In3AlGaSbAs4 (Cm)

In3AlGaSbAs4 was built from In3Ga2PAs4 (Cm; itself made from InAs by substitution) by replacing P by Sb, then replacing 50% of the Ga by Al in an ordered pattern.

r2SCAN: meta-GGA DFT (VASP), gave the structure
G0W0@r2SCAN: many-body GW (VASP), at the r2SCAN geometry
PBEsol: plane-wave DFT (VASP), relaxed for itself

Computing times, on virtual CPUs of a shared Intel Xeon server
Method | k-points | One run
r2SCAN (VASP) | 7×7×7 | not given
r2SCAN (GPAW) | 7×7×7 | 19 min on 8 CPUs
PBEsol (VASP) | 7×7×7 | not given
TASK (GPAW) | 7×7×7 | 15 min on 8 CPUs
HSE06 (VASP) | 4×4×4 | not given
G0W0@r2SCAN (VASP) | 3×3×3 | not given
evGW0@r2SCAN (VASP) | 3×3×3 | not given
One run is the wall time to compute the 10-atom cell from scratch, at fixed geometry with those k-points, plus any analysis of its bands, orbitals and charges, which differs between methods.

The G0W0@r2SCAN gap is rough, as its basis and k-mesh aren't fully converged. Spin-orbit coupling is left out of the properties listed below, though the crystal holds Sb.

The crystal is monoclinic (Cm). Its primitive cell in fractional coordinates:
a, b, c = 4.249, 7.383, 9.501 Å; α, β, γ = 75.1°, 102.92°, 106.72°
Sb 0.1906 0.5886 0.7926
Al 0.6 0.0594 0.1405
Ga 0.993 0.2286 0.7573
As 0.0106 0.0155 0.0058
As 0.7937 0.3792 0.2082
As 0.5943 0.8163 0.3724
As 0.4077 0.1976 0.6178
In 0.4018 0.4445 0.3592
In 0.1977 0.8663 0.5291
In 0.8106 0.654 0.9671

Band gap (eV): r2SCAN gives 0.25, G0W0@r2SCAN gives 0.70, PBEsol gives 0.00
Formation energy (eV/atom): r2SCAN gives −0.386, PBEsol gives −0.211
Volume per atom (Å³): r2SCAN gives 27.23, PBEsol gives 27.03

The r2SCAN gap is so narrow that the bands may be crossed or inverted. The self-consistent evGW0@r2SCAN in the program VASP gives a band gap of 0.73 eV. The tight-binding model GFN1-xTB has no result, as it failed a test of convergence.

At 0 K, the machine-learned potential MACE-MPA-0+D3(BJ) finds no imaginary vibration in a supercell of 80 atoms. Its r2SCAN energy of mixing from In3Ga2SbAs4 and In3Al2SbAs4 in the Cm structure is −3 meV/atom.